CdIn2SnO6 (P-6m2)

This crystal was modelled from CdIn2SiO6 (P-6m2; itself made from InGaO3 by substitution) by replacing Si by Sn.

PBE+D3(BJ): plane-wave DFT (VASP), gave the structure

Computing times, on virtual CPUs of a shared server
Method | k-points | One run
PBE+D3(BJ) (VASP) | 11×11×3 | 3 min on 1 CPU
r2SCAN+D3(BJ) (VASP) | 11×11×3 | 5.5 min on 2 CPUs
One run is the wall time to compute the 10-atom cell from scratch, at fixed geometry with those k-points, plus any analysis of its bands, orbitals and charges, which differs between methods.

A machine-learned potential finds that this structure, once disturbed, distorts and gains at least 62 meV per atom. The density of states is a broadened average over interpolated bands, and can be 20% or more from the value at the Fermi level itself.

The crystal is hexagonal (P-6m2). Its primitive cell in fractional coordinates:
a, b, c = 3.589, 3.589, 12.647 Å; α, β, γ = 90°, 90°, 120°
O 0.3333 0.6667 0.1912
O 0.6667 0.3333 0.658
O 0.6667 0.3333 0.342
O 0.3333 0.6667 0.8088
O 0 0 0
O 0 0 0.5
Sn 0.6667 0.3333 0.5
Cd 0.3333 0.6667 0
In 0 0 0.2438
In 0 0 0.7562

Formation energy (eV/atom): PBE+D3(BJ) gives −1.356
Volume per atom (Å³): PBE+D3(BJ) gives 14.11
Density of states at E_F (states/eV per atom): PBE+D3(BJ) gives 0.10

It has no band gap in PBE+D3(BJ).